Relaxed structures: Co3Cu5

Films of Co3Cu5 with (11-20) faces were cut to different thicknesses. Each has the bulk's composition, and bare surfaces. Indices refer to the conventional cell of the ordered crystal (R-3m). On the cubic axes of the simpler crystal in which Co and Cu aren't told apart, (11-20) is of the type {110}. The in-plane lattice was held at the bulk's, and all atoms relaxed.

The (11-20) surface of Co3Cu5 (R-3m), 3.7 Å film, spin-polarized, relaxed in r2SCAN:
24
Lattice="16.916 0.0192 0 -0.3702 4.2898 0 0 0 15.475" pbc="T T F"
Cu 14.774 0.456 6.523
Cu 10.453 1.593 6.531
Cu -0.185 2.145 6.511
Cu 6.093 2.716 6.531
Cu 1.772 3.853 6.523
Co 8.458 0.01 6.638
Co 4.092 1.177 6.674
Co 12.454 3.132 6.674
Cu 0 0 7.737
Cu 6.282 0.57 7.737
Co 12.632 0.997 7.737
Cu 1.894 1.715 7.737
Co 8.273 2.155 7.737
Cu 14.652 2.594 7.737
Co 3.913 3.312 7.737
Cu 10.264 3.739 7.737
Co 8.458 0.01 8.837
Co 4.092 1.177 8.801
Co 12.454 3.132 8.801
Cu 10.453 1.593 8.944
Cu 6.093 2.716 8.944
Cu 14.774 0.456 8.952
Cu -0.185 2.145 8.964
Cu 1.772 3.853 8.952

The (11-20) surface of Co3Cu5 (R-3m), 3.7 Å film, spin-polarized, relaxed in PBEsol:
24
Lattice="16.6197 0 0 -0.3686 4.2709 0 0 0 15.475" pbc="T T F"
Cu 14.491 0.459 6.52
Cu 10.26 1.568 6.534
Cu -0.184 2.135 6.505
Cu 5.991 2.703 6.534
Cu 1.76 3.811 6.52
Co 8.31 0 6.671
Co 4.035 1.151 6.672
Co 12.216 3.12 6.672
Cu 0 0 7.737
Cu 6.174 0.568 7.737
Co 12.395 0.987 7.737
Cu 1.877 1.686 7.737
Co 8.126 2.135 7.737
Cu 14.374 2.585 7.737
Co 3.856 3.283 7.737
Cu 10.077 3.703 7.737
Co 8.31 0 8.804
Co 4.035 1.151 8.803
Co 12.216 3.12 8.803
Cu 10.26 1.568 8.941
Cu 5.991 2.703 8.941
Cu 14.491 0.459 8.955
Cu -0.184 2.135 8.97
Cu 1.76 3.811 8.955

The (11-20) surface of Co3Cu5 (R-3m), 4.9 Å film, spin-polarized, relaxed in r2SCAN:
32
Lattice="16.916 0.0192 0 -0.3702 4.2898 0 0 0 16.7125" pbc="T T F"
Cu -0.185 2.145 6.542
Cu 14.764 0.54 6.554
Cu 10.446 1.609 6.563
Cu 6.1 2.7 6.563
Cu 1.782 3.769 6.554
Co 8.458 0.01 6.661
Co 4.142 1.091 6.653
Co 12.404 3.218 6.653
Cu 0 0 7.672
Cu 6.289 0.546 7.675
Co 12.637 1.083 7.698
Cu 1.938 1.622 7.656
Co 8.273 2.155 7.686
Cu 14.608 2.687 7.656
Co 3.908 3.226 7.698
Cu 10.257 3.763 7.675
Co 8.458 0.01 9.027
Co 4.093 1.081 9.015
Cu 10.442 1.618 9.038
Cu -0.185 2.145 9.041
Cu 6.104 2.691 9.038
Co 12.452 3.228 9.015
Cu 14.793 0.542 9.056
Cu 1.753 3.767 9.056
Cu 6.285 0.555 10.149
Co 12.589 1.073 10.059
Co 8.273 2.155 10.051
Co 3.957 3.236 10.059
Cu 10.261 3.754 10.149
Cu 0 0 10.17
Cu 1.967 1.625 10.159
Cu 14.579 2.685 10.159

The (11-20) surface of Co3Cu5 (R-3m), 4.9 Å film, spin-polarized, relaxed in PBEsol:
32
Lattice="16.6197 0 0 -0.3686 4.2709 0 0 0 16.7125" pbc="T T F"
Cu 14.49 0.475 6.529
Cu -0.184 2.135 6.521
Cu 1.761 3.796 6.529
Cu 10.26 1.57 6.553
Cu 5.991 2.701 6.553
Co 8.31 0 6.724
Co 4.043 1.137 6.717
Co 12.208 3.134 6.717
Cu 0 0 7.666
Cu 6.173 0.564 7.683
Co 12.4 1.01 7.697
Cu 1.897 1.672 7.678
Co 8.126 2.135 7.695
Cu 14.354 2.599 7.678
Co 3.851 3.261 7.697
Cu 10.079 3.707 7.683
Co 8.31 0 9.018
Cu 14.538 0.463 9.035
Co 4.036 1.125 9.015
Cu 10.263 1.572 9.03
Cu -0.184 2.135 9.046
Cu 5.988 2.699 9.03
Co 12.216 3.146 9.015
Cu 1.713 3.808 9.035
Co 12.393 0.998 9.996
Co 8.126 2.135 9.989
Co 3.859 3.273 9.996
Cu 0 0 10.192
Cu 6.175 0.565 10.16
Cu 1.946 1.661 10.183
Cu 14.306 2.61 10.183
Cu 10.076 3.706 10.16

The (11-20) surface of Co3Cu5 (R-3m), 6.2 Å film, spin-polarized, relaxed in r2SCAN:
40
Lattice="16.916 0.0192 0 -0.3702 4.2898 0 0 0 17.95" pbc="T T F"
Cu 14.764 0.53 6.516
Cu -0.185 2.145 6.51
Cu 1.782 3.779 6.516
Cu 10.45 1.6 6.55
Cu 6.096 2.709 6.55
Co 8.458 0.01 6.668
Co 4.14 1.108 6.663
Co 12.406 3.201 6.663
Cu 0 0 7.673
Cu 6.288 0.558 7.695
Co 12.644 1.059 7.727
Cu 1.937 1.638 7.67
Co 8.273 2.155 7.724
Cu 14.609 2.671 7.67
Co 3.902 3.25 7.727
Cu 10.258 3.751 7.695
Co 8.458 0.01 8.975
Cu 14.796 0.518 8.975
Co 4.101 1.119 8.975
Cu 10.453 1.606 8.975
Cu -0.185 2.145 8.975
Cu 6.092 2.703 8.975
Co 12.445 3.19 8.975
Cu 1.75 3.791 8.975
Co 12.644 1.059 10.223
Co 8.273 2.155 10.226
Co 3.902 3.25 10.223
Cu 0 0 10.277
Cu 6.288 0.558 10.255
Cu 1.937 1.638 10.28
Cu 14.609 2.671 10.28
Cu 10.258 3.751 10.255
Co 8.458 0.01 11.282
Co 4.14 1.108 11.287
Co 12.406 3.201 11.287
Cu 14.764 0.53 11.434
Cu 10.45 1.6 11.4
Cu -0.185 2.145 11.44
Cu 6.096 2.709 11.4
Cu 1.782 3.779 11.434

The (11-20) surface of Co3Cu5 (R-3m), 6.2 Å film, spin-polarized, relaxed in PBEsol:
40
Lattice="16.6197 0 0 -0.3686 4.2709 0 0 0 17.95" pbc="T T F"
Cu 14.475 0.486 6.511
Cu 10.255 1.573 6.542
Cu -0.184 2.135 6.495
Cu 5.996 2.698 6.542
Cu 1.776 3.785 6.511
Co 8.31 0 6.707
Co 4.053 1.136 6.706
Co 12.198 3.135 6.706
Cu 0 0 7.669
Cu 6.177 0.56 7.689
Co 12.393 1.013 7.737
Cu 1.903 1.663 7.679
Co 8.126 2.135 7.739
Cu 14.348 2.608 7.679
Co 3.858 3.258 7.737
Cu 10.075 3.711 7.689
Co 8.31 0 8.975
Cu 14.518 0.468 8.975
Co 4.037 1.119 8.975
Cu 10.262 1.577 8.975
Cu -0.184 2.135 8.975
Cu 5.989 2.694 8.975
Co 12.214 3.152 8.975
Cu 1.733 3.803 8.975
Co 12.393 1.013 10.213
Co 8.126 2.135 10.211
Co 3.858 3.258 10.213
Cu 0 0 10.281
Cu 6.177 0.56 10.261
Cu 1.903 1.663 10.271
Cu 14.348 2.608 10.271
Cu 10.075 3.711 10.261
Co 8.31 0 11.243
Co 4.053 1.136 11.244
Co 12.198 3.135 11.244
Cu 14.475 0.486 11.439
Cu 10.255 1.573 11.408
Cu 5.996 2.698 11.408
Cu 1.776 3.785 11.439
Cu -0.184 2.135 11.455
